Relaxed structures: Zr3RhCo2Ga3

The outermost plane of Co on both faces of a (10-10) film of Zr3RhCo2Ga3 was replaced by Mn, Fe or Ni. The film has 18 atoms in its cell. They relaxed, at the in-plane lattice that an earlier step gave it.

A (10-10) film of Zr3RhCo2Ga3, about 12 Å thick (on the ordered crystal's own axes), relaxed in PBEsol:
18
Lattice="6.9276 0 0 0 3.3717 0 0 0 23.8804" pbc="T T F"
Zr 1.906 0 6.743
Co 0.062 1.686 7.096
Ga 4.535 1.686 7.065
Rh 3.466 0 8.875
Zr 6.282 0 8.956
Ga 1.599 1.686 9.052
Ga 4.37 1.686 10.547
Co 6.911 1.686 10.949
Zr 2.043 0 11.417
Zr 5.507 0 12.463
Co 3.448 1.686 12.931
Ga 0.906 1.686 13.333
Ga 5.063 1.686 14.829
Zr 2.819 0 14.924
Rh 0.003 0 15.006
Ga 1.071 1.686 16.816
Co 3.526 1.686 16.784
Zr 5.369 0 17.138

A (10-10) film of Zr3RhCo2Ga3, about 12 Å thick (on the ordered crystal's own axes), relaxed in r2SCAN:
18
Lattice="6.9276 0 0 0 3.3717 0 0 0 23.8804" pbc="T T F"
Zr 1.937 0 6.68
Co 0.06 1.686 7.026
Ga 4.531 1.686 6.964
Rh 3.47 0 8.846
Zr 6.271 0 8.908
Ga 1.596 1.686 9.011
Ga 4.363 1.686 10.537
Co 6.912 1.686 10.929
Zr 2.034 0 11.411
Zr 5.497 0 12.469
Co 3.448 1.686 12.951
Ga 0.9 1.686 13.344
Ga 5.059 1.686 14.87
Rh 0.006 0 15.034
Zr 2.807 0 14.973
Ga 1.068 1.686 16.917
Co 3.524 1.686 16.855
Zr 5.401 0 17.2

A (10-10) film of Zr3RhCo2Ga3, about 12 Å thick (on the ordered crystal's own axes), with Mn for the outermost Co, spin-polarized, relaxed in PBEsol:
18
Lattice="6.9276 0 0 0 3.3717 0 0 0 23.3953" pbc="T T F"
Zr 1.845 0 6.442
Mn 0.029 1.686 6.753
Ga 4.453 1.686 6.935
Rh 3.473 0 8.671
Zr 6.322 0 8.695
Ga 1.591 1.686 8.753
Ga 4.424 1.686 10.31
Co 0.023 1.686 10.726
Zr 2.086 0 11.152
Zr 5.55 0 12.243
Co 3.487 1.686 12.669
Ga 0.961 1.686 13.085
Ga 5.054 1.686 14.642
Rh 0.009 0 14.724
Zr 2.858 0 14.701
Ga 0.989 1.686 16.461
Mn 3.493 1.686 16.642
Zr 5.309 0 16.953

A (10-10) film of Zr3RhCo2Ga3, about 12 Å thick (on the ordered crystal's own axes), with Mn for the outermost Co, spin-polarized, relaxed in r2SCAN (doubtful):
18
Lattice="6.9276 0 0 0 3.3717 0 0 0 23.3953" pbc="T T F"
Mn 6.872 1.686 6.173
Zr 2.229 0 6.318
Ga 4.433 1.686 6.905
Ga 1.543 1.686 8.612
Rh 3.447 0 8.691
Zr 6.217 0 8.692
Ga 4.389 1.686 10.341
Co 6.915 1.686 10.631
Zr 2.056 0 11.122
Zr 5.52 0 12.273
Co 3.451 1.686 12.765
Ga 0.925 1.686 13.054
Zr 2.753 0 14.703
Rh 6.911 0 14.705
Ga 5.007 1.686 14.784
Ga 0.97 1.686 16.49
Zr 5.693 0 17.077
Mn 3.408 1.686 17.222

A (10-10) film of Zr3RhCo2Ga3, about 12 Å thick (on the ordered crystal's own axes), with Fe for the outermost Co, relaxed in PBEsol:
18
Lattice="6.9276 0 0 0 3.3717 0 0 0 23.3953" pbc="T T F"
Zr 1.819 0 6.47
Fe 0.05 1.686 6.84
Ga 4.514 1.686 6.882
Rh 3.475 0 8.635
Zr 6.313 0 8.708
Ga 1.605 1.686 8.789
Ga 4.395 1.686 10.3
Co 0.011 1.686 10.724
Zr 2.063 0 11.164
Zr 5.527 0 12.231
Co 3.475 1.686 12.671
Ga 0.932 1.686 13.095
Ga 5.068 1.686 14.606
Zr 2.849 0 14.687
Rh 0.011 0 14.76
Ga 1.05 1.686 16.514
Fe 3.514 1.686 16.555
Zr 5.283 0 16.925

A (10-10) film of Zr3RhCo2Ga3, about 12 Å thick (on the ordered crystal's own axes), with Fe for the outermost Co, relaxed in r2SCAN:
18
Lattice="6.9276 0 0 0 3.3717 0 0 0 23.3953" pbc="T T F"
Zr 1.895 0 6.411
Fe 0.045 1.686 6.746
Ga 4.507 1.686 6.779
Rh 3.473 0 8.614
Zr 6.297 0 8.646
Ga 1.593 1.686 8.748
Ga 4.386 1.686 10.291
Co 0.005 1.686 10.703
Zr 2.047 0 11.165
Zr 5.51 0 12.231
Co 3.468 1.686 12.692
Ga 0.923 1.686 13.105
Ga 5.057 1.686 14.647
Zr 2.833 0 14.749
Rh 0.009 0 14.781
Ga 1.043 1.686 16.616
Fe 3.509 1.686 16.649
Zr 5.358 0 16.985

A (10-10) film of Zr3RhCo2Ga3, about 12 Å thick (on the ordered crystal's own axes), with Ni for the outermost Co, relaxed in PBEsol:
18
Lattice="6.9276 0 0 0 3.3717 0 0 0 23.3953" pbc="T T F"
Zr 2.064 0 6.485
Ni 0.047 1.686 6.807
Ga 4.513 1.686 6.766
Rh 3.462 0 8.653
Zr 6.236 0 8.734
Ga 1.579 1.686 8.786
Ga 4.351 1.686 10.329
Co 6.889 1.686 10.675
Zr 2.033 0 11.173
Zr 5.497 0 12.222
Co 3.425 1.686 12.72
Ga 0.887 1.686 13.066
Ga 5.043 1.686 14.61
Zr 2.772 0 14.661
Rh 6.926 0 14.743
Ga 1.049 1.686 16.629
Ni 3.511 1.686 16.588
Zr 5.528 0 16.91

A (10-10) film of Zr3RhCo2Ga3, about 12 Å thick (on the ordered crystal's own axes), with Ni for the outermost Co, relaxed in r2SCAN:
18
Lattice="6.9276 0 0 0 3.3717 0 0 0 23.3953" pbc="T T F"
Zr 2.084 0 6.416
Ni 0.051 1.686 6.741
Ga 4.521 1.686 6.688
Rh 3.463 0 8.618
Zr 6.224 0 8.695
Ga 1.578 1.686 8.745
Ga 4.343 1.686 10.317
Co 6.888 1.686 10.654
Zr 2.022 0 11.164
Zr 5.486 0 12.231
Co 3.425 1.686 12.741
Ga 0.879 1.686 13.078
Zr 2.76 0 14.701
Ga 5.042 1.686 14.65
Rh 6.926 0 14.778
Ga 1.058 1.686 16.708
Ni 3.515 1.686 16.654
Zr 5.548 0 16.979
